Relaxed structures: AgAlTe2

In AgAlTe2, one Ag atom in 8 (site 2 of 4) was replaced by Ni, Cd or Pt. All runs used one cell of 32 atoms, in which the atoms and the lattice relaxed.

Ni substituting for Ag (site 2 of 4) in AgAlTe2 (Pm), 1 in 8, relaxed in PBEsol:
32
Lattice="7.0197 0 7.425 -7.408 7.7237 -0.0305 -7.408 -7.7237 -0.0305" pbc="T T T"
Ag -3.691 3.862 0.071
Te -9.753 -1.896 1.378
Te -2.345 1.896 1.408
Te -2.393 -2.163 1.523
Te -9.801 2.163 1.493
Te -6.06 1.809 2.202
Te -6.06 5.914 2.202
Te -6.084 -5.853 2.267
Te -6.084 -1.871 2.267
Al -11.412 0.076 2.426
Al -4.004 -0.076 2.456
Ni -2.394 -3.862 3.377
Ag -2.503 3.862 3.578
Ag -7.528 0.06 3.725
Al -4.784 -3.862 3.819
Ag -0.12 -0.06 3.755
Al -5.126 3.862 3.85
Te -1.813 -5.713 4.907
Te -1.813 -2.011 4.907
Ag -3.854 -0.027 5.116
Ag 3.554 0.027 5.146
Te -1.676 1.696 5.182
Te -1.676 6.027 5.182
Te -5.453 -2.121 5.899
Te 1.814 -2.011 5.9
Te -5.594 2.011 5.87
Te 1.955 2.121 5.929
Ag 3.212 -3.862 7.343
Al -0.483 -5.147 7.371
Al -0.483 -2.577 7.371
Al -0.422 2.582 7.393
Al -0.422 5.142 7.393

Cd substituting for Ag (site 2 of 4) in AgAlTe2 (Pm), 1 in 8, relaxed in PBEsol:
32
Lattice="7.0296 0 7.477 -7.4551 7.7926 0.0041 -7.4551 -7.7926 0.0041" pbc="T T T"
Al -7.43 -5.184 0.012
Al -7.43 -2.609 0.012
Ag -11.061 3.896 0.108
Te -9.899 -2.056 1.323
Te -2.444 2.056 1.319
Te -2.307 -1.928 1.512
Te -9.762 1.928 1.516
Te -6.124 -6.014 2.235
Te -6.124 -1.779 2.235
Te -6.109 1.897 2.329
Te -6.109 5.895 2.329
Al -11.455 -0.083 2.501
Al -4 0.083 2.497
Ag -2.493 3.896 3.393
Cd -2.674 -3.896 3.749
Ag -7.545 -0.005 3.779
Ag -0.09 0.005 3.775
Al -5.338 -3.896 3.909
Al -5.12 3.896 3.993
Te -1.796 1.839 5.03
Te -1.796 5.954 5.03
Ag 3.517 0.024 5.148
Ag -3.938 -0.024 5.152
Te -1.628 -6.145 5.326
Te -1.628 -1.647 5.326
Te -5.713 -2.053 5.924
Te 1.742 2.053 5.92
Te 2.017 -2.134 6.061
Te -5.438 2.134 6.065
Al -0.543 2.594 7.449
Ag 3.17 3.896 7.354
Al -0.543 5.198 7.449

Pt substituting for Ag (site 2 of 4) in AgAlTe2 (Pm), 1 in 8, relaxed in PBEsol:
32
Lattice="7.0482 0 7.4653 -7.4141 7.7764 -0.0531 -7.4141 -7.7764 -0.0531" pbc="T T T"
Al -7.506 -5.175 -0.052
Al -7.506 -2.601 -0.052
Ag -3.692 3.888 0.032
Te -9.779 -1.947 1.371
Te -2.365 1.947 1.425
Te -9.814 2.107 1.404
Te -2.4 -2.107 1.457
Te -6.072 -5.895 2.24
Te -6.072 -1.881 2.24
Te -6.085 1.823 2.185
Te -6.085 5.953 2.185
Al -11.425 0.042 2.41
Al -4.011 -0.042 2.463
Pt -2.372 -3.888 3.419
Ag -2.497 3.888 3.58
Ag -7.511 0.026 3.708
Al -4.824 -3.888 3.799
Ag -0.097 -0.026 3.761
Al -5.134 3.888 3.808
Te -1.768 -5.878 5.012
Te -1.768 -1.899 5.012
Ag -3.863 0.007 5.111
Ag 3.551 -0.007 5.164
Te -1.659 1.746 5.186
Te -1.659 6.031 5.186
Te -5.422 -2.135 5.884
Te 1.848 -2.063 5.908
Te -5.567 2.063 5.855
Te 1.992 2.135 5.937
Ag -4.14 3.888 7.304
Al -0.39 2.608 7.402
Al -0.39 5.168 7.402
